Relaxed structures: FeCl3

In a sheet of FeCl3, every Fe atom was replaced by Sc, V, Cr or Mn. Each began in the structure of FeCl3, and the atoms and the in-plane lattice relaxed within its symmetry.

A sheet of FeCl3, spin-polarized, relaxed in LDA+U (VASP):
8
Lattice="5.9373 0 0 -2.9686 5.1418 0 0 0 15.8011" pbc="T T F"
Cl 2.105 0 6.559
Cl -1.052 1.823 6.559
Cl 1.916 3.319 6.559
Fe 2.969 1.714 7.901
Fe 0 3.428 7.901
Cl 3.833 0 9.242
Cl 1.052 1.823 9.242
Cl -1.916 3.319 9.242

A sheet of FeCl3, spin-polarized, relaxed in LDA (SIESTA):
8
Lattice="5.8835 0 0 -2.9418 5.0953 0 0 0 15.8011" pbc="T T F"
Cl 2.052 0 6.577
Cl -1.026 1.777 6.577
Cl 1.916 3.318 6.577
Fe 2.942 1.698 7.901
Fe 0 3.397 7.901
Cl 3.832 0 9.224
Cl 1.026 1.777 9.224
Cl -1.916 3.318 9.224

A sheet of ScCl3, relaxed in PBE (GPAW):
8
Lattice="6.4661 0 0 -3.233 5.5998 0 0 0 15.8455" pbc="T T F"
Cl 2.375 0 6.493
Cl -1.188 2.057 6.493
Cl 2.045 3.543 6.493
Sc 3.233 1.867 7.923
Sc 0 3.733 7.923
Cl 4.091 0 9.352
Cl 1.188 2.057 9.352
Cl -2.045 3.543 9.352

A sheet of ScCl3, relaxed in LDA+U (VASP):
8
Lattice="6.2244 0 0 -3.1122 5.3905 0 0 0 15.8455" pbc="T T F"
Cl 2.209 0 6.52
Cl -1.105 1.913 6.52
Cl 2.007 3.477 6.52
Sc 3.112 1.797 7.923
Sc 0 3.594 7.923
Cl 4.015 0 9.326
Cl 1.105 1.913 9.326
Cl -2.007 3.477 9.326

A sheet of ScCl3, relaxed in LDA (SIESTA):
8
Lattice="6.2109 0 0 -3.1054 5.3788 0 0 0 15.8455" pbc="T T F"
Cl 2.197 0 6.519
Cl -1.099 1.903 6.519
Cl 2.007 3.476 6.519
Sc 3.105 1.793 7.923
Sc 0 3.586 7.923
Cl 4.013 0 9.326
Cl 1.099 1.903 9.326
Cl -2.007 3.476 9.326

A sheet of VCl3, spin-polarized, not the ground state, relaxed in PBE (GPAW):
8
Lattice="6.111 0 0 -3.0555 5.2923 0 0 0 15.7259" pbc="T T F"
Cl 2.206 0 6.493
Cl -1.103 1.91 6.493
Cl 1.953 3.382 6.493
V 3.056 1.764 7.863
V 0 3.528 7.863
Cl 3.905 0 9.233
Cl 1.103 1.91 9.233
Cl -1.953 3.382 9.233

A sheet of VCl3, spin-polarized, not the ground state, relaxed in LDA+U (VASP):
8
Lattice="5.92 0 0 -2.96 5.1269 0 0 0 15.7259" pbc="T T F"
Cl 2.064 0 6.5
Cl -1.032 1.787 6.5
Cl 1.928 3.34 6.5
V 2.96 1.709 7.863
V 0 3.418 7.863
Cl 3.856 0 9.226
Cl 1.032 1.787 9.226
Cl -1.928 3.34 9.226

A sheet of VCl3, spin-polarized, not the ground state, relaxed in LDA (SIESTA):
8
Lattice="5.7509 0 0 -2.8755 4.9805 0 0 0 15.7259" pbc="T T F"
Cl 1.963 0 6.502
Cl -0.982 1.7 6.502
Cl 1.894 3.28 6.502
V 2.875 1.66 7.863
V 0 3.32 7.863
Cl 3.788 0 9.223
Cl 0.982 1.7 9.223
Cl -1.894 3.28 9.223

A sheet of CrCl3, spin-polarized, relaxed in PBE (GPAW):
8
Lattice="6.0236 0 0 -3.0118 5.2166 0 0 0 15.7498" pbc="T T F"
Cl 2.163 0 6.53
Cl -1.081 1.873 6.53
Cl 1.93 3.343 6.53
Cr 3.012 1.739 7.875
Cr 0 3.478 7.875
Cl 3.861 0 9.22
Cl 1.081 1.873 9.22
Cl -1.93 3.343 9.22

A sheet of CrCl3, spin-polarized, relaxed in LDA+U (VASP):
8
Lattice="5.8475 0 0 -2.9237 5.064 0 0 0 15.7498" pbc="T T F"
Cl 2.052 0 6.541
Cl -1.026 1.777 6.541
Cl 1.898 3.287 6.541
Cr 2.924 1.688 7.875
Cr 0 3.376 7.875
Cl 3.795 0 9.209
Cl 1.026 1.777 9.209
Cl -1.898 3.287 9.209

A sheet of CrCl3, spin-polarized, relaxed in LDA (SIESTA):
8
Lattice="5.7476 0 0 -2.8738 4.9775 0 0 0 15.7498" pbc="T T F"
Cl 2.003 0 6.545
Cl -1.001 1.734 6.545
Cl 1.872 3.243 6.545
Cr 2.874 1.659 7.875
Cr 0 3.318 7.875
Cl 3.745 0 9.205
Cl 1.001 1.734 9.205
Cl -1.872 3.243 9.205

A sheet of MnCl3, spin-polarized, relaxed in PBE (GPAW):
8
Lattice="6.2017 0 0 -3.1009 5.3709 0 0 0 15.7316" pbc="T T F"
Cl -1.006 2.009 6.533
Cl 1.864 3.495 6.533
Cl -0.858 5.238 6.533
Mn 3.101 1.79 7.866
Mn 0 3.581 7.866
Cl 1.006 2.009 9.198
Cl -1.864 3.495 9.198
Cl 0.858 5.238 9.198

A sheet of MnCl3, spin-polarized, relaxed in LDA+U (VASP):
8
Lattice="6.0094 0 0 -3.0047 5.2043 0 0 0 15.7316" pbc="T T F"
Cl -0.931 1.895 6.536
Cl 1.829 3.451 6.536
Cl -0.898 5.063 6.536
Mn 3.005 1.735 7.866
Mn 0 3.47 7.866
Cl 0.931 1.895 9.196
Cl -1.83 3.451 9.196
Cl 0.898 5.063 9.196

A sheet of MnCl3, spin-polarized, relaxed in LDA (SIESTA):
8
Lattice="5.8513 0 0 -2.9257 5.0674 0 0 0 15.7316" pbc="T T F"
Cl -0.948 1.815 6.559
Cl 1.828 3.339 6.559
Cl -0.88 4.981 6.559
Mn 2.926 1.689 7.866
Mn 0 3.378 7.866
Cl 0.948 1.815 9.172
Cl -1.828 3.339 9.172
Cl 0.88 4.981 9.172

A sheet of ScCl3, held on the lattice of FeCl3, relaxed in PBE (GPAW):
8
Lattice="6.2025 0 0 -3.1012 5.3715 0 0 0 15.8011" pbc="T T F"
Cl 2.186 0 6.447
Cl -1.093 1.894 6.447
Cl 2.008 3.478 6.447
Sc 3.101 1.791 7.901
Sc 0 3.581 7.901
Cl 4.016 0 9.354
Cl 1.093 1.894 9.354
Cl -2.008 3.478 9.354

A sheet of ScCl3, held on the lattice of FeCl3, relaxed in LDA+U (VASP):
8
Lattice="5.9373 0 0 -2.9687 5.1419 0 0 0 15.8011" pbc="T T F"
Cl 2.014 0 6.463
Cl -1.007 1.744 6.463
Cl 1.962 3.398 6.463
Sc 2.969 1.714 7.901
Sc 0 3.428 7.901
Cl 3.923 0 9.338
Cl 1.007 1.744 9.338
Cl -1.962 3.398 9.338

A sheet of ScCl3, held on the lattice of FeCl3, relaxed in LDA (SIESTA):
8
Lattice="5.8844 0 0 -2.9422 5.096 0 0 0 15.8011" pbc="T T F"
Cl 1.983 0 6.456
Cl -0.991 1.717 6.456
Cl 1.951 3.379 6.456
Sc 2.942 1.699 7.901
Sc 0 3.397 7.901
Cl 3.902 0 9.345
Cl 0.991 1.717 9.345
Cl -1.951 3.379 9.345
